Relaxed structures: HfRh5

Biaxial strain was applied to HfRh5 in the (001) plane. Positive strain is tensile. The atoms and the rest of the lattice relaxed, so that the only stress is the imposed one.

HfRh5 (Cmmm), relaxed in HSE06:
{"group": "Cmmm", "cell": {"a": 3.852, "b": 11.685, "c": 3.862}, "sites": [["Hf", "2a", 0, 0, 0], ["Rh", "2c", 0, 0.5, 0.5], ["Rh", "4i", 0, 0.3335, 0], ["Rh", "4j", 0, 0.1717, 0.5]]}

HfRh5 (Cmmm), relaxed in HSE12s:
{"group": "Cmmm", "cell": {"a": 3.842, "b": 11.645, "c": 3.856}, "sites": [["Hf", "2a", 0, 0, 0], ["Rh", "2c", 0, 0.5, 0.5], ["Rh", "4i", 0, 0.3339, 0], ["Rh", "4j", 0, 0.1713, 0.5]]}

HfRh5 (Cmmm), -1% biaxial strain in the (001) plane, relaxed in r2SCAN:
{"group": "Cmmm", "cell": {"a": 3.83, "b": 11.621, "c": 3.908}, "sites": [["Hf", "2a", 0, 0, 0], ["Rh", "2c", 0, 0.5, 0.5], ["Rh", "4i", 0, 0.3322, 0], ["Rh", "4j", 0, 0.1713, 0.5]]}

HfRh5 (Cmmm), -1% biaxial strain in the (001) plane, relaxed in PBEsol:
{"group": "Cmmm", "cell": {"a": 3.811, "b": 11.564, "c": 3.882}, "sites": [["Hf", "2a", 0, 0, 0], ["Rh", "2c", 0, 0.5, 0.5], ["Rh", "4i", 0, 0.3316, 0], ["Rh", "4j", 0, 0.1712, 0.5]]}

HfRh5 (Cmmm), -1% biaxial strain in the (001) plane, relaxed in HSE06:
{"group": "Cmmm", "cell": {"a": 3.813, "b": 11.569, "c": 3.898}, "sites": [["Hf", "2a", 0, 0, 0], ["Rh", "2c", 0, 0.5, 0.5], ["Rh", "4i", 0, 0.3334, 0], ["Rh", "4j", 0, 0.1714, 0.5]]}

HfRh5 (Cmmm), -1% biaxial strain in the (001) plane, relaxed in HSE12s:
{"group": "Cmmm", "cell": {"a": 3.804, "b": 11.527, "c": 3.893}, "sites": [["Hf", "2a", 0, 0, 0], ["Rh", "2c", 0, 0.5, 0.5], ["Rh", "4i", 0, 0.3338, 0], ["Rh", "4j", 0, 0.171, 0.5]]}

HfRh5 (Cmmm), -0.5% biaxial strain in the (001) plane, relaxed in r2SCAN:
{"group": "Cmmm", "cell": {"a": 3.849, "b": 11.68, "c": 3.888}, "sites": [["Hf", "2a", 0, 0, 0], ["Rh", "2c", 0, 0.5, 0.5], ["Rh", "4i", 0, 0.3323, 0], ["Rh", "4j", 0, 0.1714, 0.5]]}

HfRh5 (Cmmm), -0.5% biaxial strain in the (001) plane, relaxed in PBEsol:
{"group": "Cmmm", "cell": {"a": 3.83, "b": 11.622, "c": 3.862}, "sites": [["Hf", "2a", 0, 0, 0], ["Rh", "2c", 0, 0.5, 0.5], ["Rh", "4i", 0, 0.3316, 0], ["Rh", "4j", 0, 0.1714, 0.5]]}

HfRh5 (Cmmm), -0.5% biaxial strain in the (001) plane, relaxed in HSE06:
{"group": "Cmmm", "cell": {"a": 3.833, "b": 11.628, "c": 3.88}, "sites": [["Hf", "2a", 0, 0, 0], ["Rh", "2c", 0, 0.5, 0.5], ["Rh", "4i", 0, 0.3334, 0], ["Rh", "4j", 0, 0.1716, 0.5]]}

HfRh5 (Cmmm), -0.5% biaxial strain in the (001) plane, relaxed in HSE12s:
{"group": "Cmmm", "cell": {"a": 3.824, "b": 11.585, "c": 3.875}, "sites": [["Hf", "2a", 0, 0, 0], ["Rh", "2c", 0, 0.5, 0.5], ["Rh", "4i", 0, 0.3339, 0], ["Rh", "4j", 0, 0.1712, 0.5]]}

HfRh5 (Cmmm), +0.5% biaxial strain in the (001) plane, relaxed in r2SCAN:
{"group": "Cmmm", "cell": {"a": 3.888, "b": 11.798, "c": 3.849}, "sites": [["Hf", "2a", 0, 0, 0], ["Rh", "2c", 0, 0.5, 0.5], ["Rh", "4i", 0, 0.3323, 0], ["Rh", "4j", 0, 0.1717, 0.5]]}

HfRh5 (Cmmm), +0.5% biaxial strain in the (001) plane, relaxed in PBEsol:
{"group": "Cmmm", "cell": {"a": 3.869, "b": 11.739, "c": 3.824}, "sites": [["Hf", "2a", 0, 0, 0], ["Rh", "2c", 0, 0.5, 0.5], ["Rh", "4i", 0, 0.3316, 0], ["Rh", "4j", 0, 0.1716, 0.5]]}

HfRh5 (Cmmm), +0.5% biaxial strain in the (001) plane, relaxed in HSE06:
{"group": "Cmmm", "cell": {"a": 3.871, "b": 11.745, "c": 3.844}, "sites": [["Hf", "2a", 0, 0, 0], ["Rh", "2c", 0, 0.5, 0.5], ["Rh", "4i", 0, 0.3335, 0], ["Rh", "4j", 0, 0.1719, 0.5]]}

HfRh5 (Cmmm), +0.5% biaxial strain in the (001) plane, relaxed in HSE12s:
{"group": "Cmmm", "cell": {"a": 3.862, "b": 11.702, "c": 3.838}, "sites": [["Hf", "2a", 0, 0, 0], ["Rh", "2c", 0, 0.5, 0.5], ["Rh", "4i", 0, 0.334, 0], ["Rh", "4j", 0, 0.1714, 0.5]]}

HfRh5 (Cmmm), +1% biaxial strain in the (001) plane, relaxed in r2SCAN:
{"group": "Cmmm", "cell": {"a": 3.907, "b": 11.856, "c": 3.829}, "sites": [["Hf", "2a", 0, 0, 0], ["Rh", "2c", 0, 0.5, 0.5], ["Rh", "4i", 0, 0.3323, 0], ["Rh", "4j", 0, 0.1718, 0.5]]}

HfRh5 (Cmmm), +1% biaxial strain in the (001) plane, relaxed in PBEsol:
{"group": "Cmmm", "cell": {"a": 3.888, "b": 11.797, "c": 3.806}, "sites": [["Hf", "2a", 0, 0, 0], ["Rh", "2c", 0, 0.5, 0.5], ["Rh", "4i", 0, 0.3316, 0], ["Rh", "4j", 0, 0.1718, 0.5]]}

HfRh5 (Cmmm), +1% biaxial strain in the (001) plane, relaxed in HSE06:
{"group": "Cmmm", "cell": {"a": 3.89, "b": 11.803, "c": 3.825}, "sites": [["Hf", "2a", 0, 0, 0], ["Rh", "2c", 0, 0.5, 0.5], ["Rh", "4i", 0, 0.3336, 0], ["Rh", "4j", 0, 0.172, 0.5]]}

HfRh5 (Cmmm), +1% biaxial strain in the (001) plane, relaxed in HSE12s:
{"group": "Cmmm", "cell": {"a": 3.881, "b": 11.76, "c": 3.82}, "sites": [["Hf", "2a", 0, 0, 0], ["Rh", "2c", 0, 0.5, 0.5], ["Rh", "4i", 0, 0.3341, 0], ["Rh", "4j", 0, 0.1716, 0.5]]}

HfRh5 (Cmmm), +1% biaxial strain in the (001) plane, other dimensions held, relaxed in r2SCAN:
{"group": "Cmmm", "cell": {"a": 3.907, "b": 11.856, "c": 3.868}, "sites": [["Hf", "2a", 0, 0, 0], ["Rh", "2c", 0, 0.5, 0.5], ["Rh", "4i", 0, 0.3324, 0], ["Rh", "4j", 0, 0.1719, 0.5]]}

HfRh5 (Cmmm), +1% biaxial strain in the (001) plane, other dimensions held, relaxed in PBEsol:
{"group": "Cmmm", "cell": {"a": 3.888, "b": 11.797, "c": 3.843}, "sites": [["Hf", "2a", 0, 0, 0], ["Rh", "2c", 0, 0.5, 0.5], ["Rh", "4i", 0, 0.3316, 0], ["Rh", "4j", 0, 0.1718, 0.5]]}

HfRh5 (Cmmm), +1% biaxial strain in the (001) plane, other dimensions held, relaxed in HSE06:
{"group": "Cmmm", "cell": {"a": 3.89, "b": 11.803, "c": 3.861}, "sites": [["Hf", "2a", 0, 0, 0], ["Rh", "2c", 0, 0.5, 0.5], ["Rh", "4i", 0, 0.3336, 0], ["Rh", "4j", 0, 0.172, 0.5]]}

HfRh5 (Cmmm), +1% biaxial strain in the (001) plane, other dimensions held, relaxed in HSE12s:
{"group": "Cmmm", "cell": {"a": 3.881, "b": 11.76, "c": 3.857}, "sites": [["Hf", "2a", 0, 0, 0], ["Rh", "2c", 0, 0.5, 0.5], ["Rh", "4i", 0, 0.3341, 0], ["Rh", "4j", 0, 0.1715, 0.5]]}
